Relaxed structures: CdPbP2

Superlattices of CdPbP2 and CdPbAs2 were built with (001) interfaces. Each has n planes of P and then n of As, and n was varied. Each stands free: its atoms and lattice relaxed, so the two kinds of layer share one in-plane lattice. The two pure crystals are given unstrained, in the same structure.

CdPbP2 (I-42d), relaxed in SG4 (VASP):
{"group": "I-42d", "cell": {"a": 5.961, "c": 11.888}, "sites": [["Cd", "4a", 0, 0, 0], ["P", "8d", 0.2414, 0.75, 0.125], ["Pb", "4b", 0, 0, 0.5]]}

CdPbAsP (I212121), 1 + 1 superlattice, relaxed in PBEsol (VASP):
{"group": "I2_12_12_1", "cell": {"a": 6.021, "b": 6.108, "c": 12.167}, "sites": [["As", "4a", 0.2293, 0.5, 0.75], ["Cd", "4c", 0, 0.25, 0.6142], ["P", "4b", 0.25, 0.0016, 0.5], ["Pb", "4c", 0, 0.25, 0.125]]}

CdPbAsP (I212121), 1 + 1 superlattice, relaxed in SG4 (VASP):
{"group": "I2_12_12_1", "cell": {"a": 6.002, "b": 6.107, "c": 12.147}, "sites": [["As", "4a", 0.2285, 0.5, 0.75], ["Cd", "4c", 0, 0.25, 0.6133], ["P", "4b", 0.25, 0.0001, 0.5], ["Pb", "4c", 0, 0.25, 0.1254]]}

CdPbAsP (P-4), 2 + 2 superlattice, relaxed in PBEsol (VASP):
{"group": "P-4", "cell": {"a": 6.067, "c": 12.161}, "sites": [["As", "4h", 0.2439, 0.2683, 0.6298], ["Cd", "1a", 0, 0, 0], ["Cd", "1d", 0.5, 0.5, 0.5], ["Cd", "2g", 0, 0.5, 0.7679], ["P", "4h", 0.245, 0.2468, 0.1203], ["Pb", "1b", 0, 0, 0.5], ["Pb", "1c", 0.5, 0.5, 0], ["Pb", "2g", 0, 0.5, 0.247]]}

CdPbAsP (P-4), 2 + 2 superlattice, relaxed in SG4 (VASP):
{"group": "P-4", "cell": {"a": 6.056, "c": 12.141}, "sites": [["As", "4h", 0.2427, 0.2692, 0.6299], ["Cd", "1a", 0, 0, 0], ["Cd", "1d", 0.5, 0.5, 0.5], ["Cd", "2g", 0, 0.5, 0.7697], ["P", "4h", 0.244, 0.2484, 0.1202], ["Pb", "1b", 0, 0, 0.5], ["Pb", "1c", 0.5, 0.5, 0], ["Pb", "2g", 0, 0.5, 0.2478]]}

CdPbAs2 (I-42d), relaxed in PBEsol (VASP):
{"group": "I-42d", "cell": {"a": 6.179, "c": 12.372}, "sites": [["As", "8d", 0.2385, 0.75, 0.125], ["Cd", "4a", 0, 0, 0], ["Pb", "4b", 0, 0, 0.5]]}

CdPbAs2 (I-42d), relaxed in SG4 (VASP):
{"group": "I-42d", "cell": {"a": 6.173, "c": 12.351}, "sites": [["As", "8d", 0.239, 0.75, 0.125], ["Cd", "4a", 0, 0, 0], ["Pb", "4b", 0, 0, 0.5]]}
